Monoclinic Mg10TlPb from first principles

Mg10TlPb was derived from Mg10TlIn (C2; itself made from Mg5In by substitution) by replacing In by Pb.

Method
The geometry is from r2SCAN (VASP, 450 eV cutoff) under symmetry constraints. Values from PBE (VASP) and the machine-learned potential PET-MAD-S 1.6 follow a separate relaxation.

Computing times, on virtual CPUs of a shared server
Method | k-points | One run
r2SCAN (VASP) | 6×6×3 | not given
r2SCAN (GPAW) | 6×6×3 | 36 min on 8 CPUs
PBE (VASP) | 6×6×3 | not given
revTPSS (VASP) | 6×6×3 | not given
PET-MAD-S 1.6 | n/a | 1.4 s on 1 CPU
One run is the wall time to compute the 12-atom cell from scratch, at fixed geometry with those k-points, plus any analysis of its bands, orbitals and charges, which differs between methods.

The density of states is a broadened average over interpolated bands, and can be 20% or more from the value at the Fermi level itself.

Properties
Property | Method and value
Formation energy (eV/atom) | r2SCAN gives −0.022, PBE gives −0.018, PET-MAD-S 1.6 gives −0.027
Volume per atom (Å³) | r2SCAN gives 22.98, PBE gives 23.68, PET-MAD-S 1.6 gives 23.19
Bulk modulus (GPa) | PET-MAD-S 1.6 gives 40
Density of states within 0.4 eV of E_F (states/eV per atom) | r2SCAN gives 0.38, PBE gives 0.42

It has no band gap in r2SCAN.

Stability
At 0 K, PET-MAD-S 1.6 finds no imaginary vibration in a supercell of 48 atoms.

Structure
The crystal is monoclinic (C2). Its primitive cell in extended XYZ format, in Å:
12
Lattice="6.1035 0 0.0707 3.5952 4.9323 0.0707 -2.5783 -1.3112 9.1233" pbc="T T T"
Mg 5.749 1.88 6.928
Mg 0.483 -0.775 8.389
Mg 1.34 -0.361 5.361
Mg 2.722 1.388 7.65
Mg 7.959 4.05 6.196
Mg 2.215 0.083 2.337
Mg 6.623 2.325 3.904
Mg 7.462 2.774 0.875
Mg -0.841 -0.425 3.069
Mg 4.395 2.239 1.615
Pb 3.599 4.924 0.071
Tl 3.559 1.813 4.632